Tetragonal TiSiCN from first principles

This crystal was built from TiHfCN (P4/mmm; itself made from HfTiN2 by substitution) by replacing Hf by Si.

We optimised the atoms and lattice with plane-wave PBEsol in VASP, keeping the symmetry. For comparison we relaxed it with LDA (Quantum ESPRESSO).

Computing times, on virtual CPUs of a shared Intel Xeon server
Method | k-points | One run
PBEsol (VASP) | 14×14×10 | not given
LDA (Quantum ESPRESSO) | 14×14×10 | 76 s on 1 CPU
One run is the wall time to compute the 4-atom cell from scratch, at fixed geometry with those k-points, plus any analysis of its bands, orbitals and charges, which differs between methods.

A machine-learned potential finds that this structure, once disturbed, distorts and gains at least 383 meV per atom. The formation energy's elemental references include diamond-cubic C. The Fermi velocity is from interpolated bands, which at times puts it 10 to 20% too low. The density of states is a broadened average over interpolated bands, and can be 20% or more from the value at the Fermi level itself.

Tetragonal, P4/mmm (No. 123), with a = 2.981 Å, c = 4.144 Å
C 1b (0, 0, 1/2)
N 1c (1/2, 1/2, 0)
Ti 1d (1/2, 1/2, 1/2)
Si 1a (0, 0, 0)

Property | PBEsol | LDA
Formation energy (eV/atom) | −0.448 | n/a
Volume per atom (Å³) | 9.21 | 8.98
Bulk modulus (GPa) | 228 | n/a
Density of states at E_F (states/eV per atom) | 0.33 | 0.33
Shear modulus (GPa) | 148 | n/a
Debye temperature from elasticity (K) | 894 | n/a
Highest phonon at Γ (cm⁻¹) | 634 | 655
Mean Fermi velocity (10⁵ m/s) | 6.8 | 6.8

It has no band gap in PBEsol, and the states at the Fermi level are mainly Ti d.

At 0 K, PBEsol finds it unstable, with imaginary vibration at the zone centre (down to 250i cm⁻¹).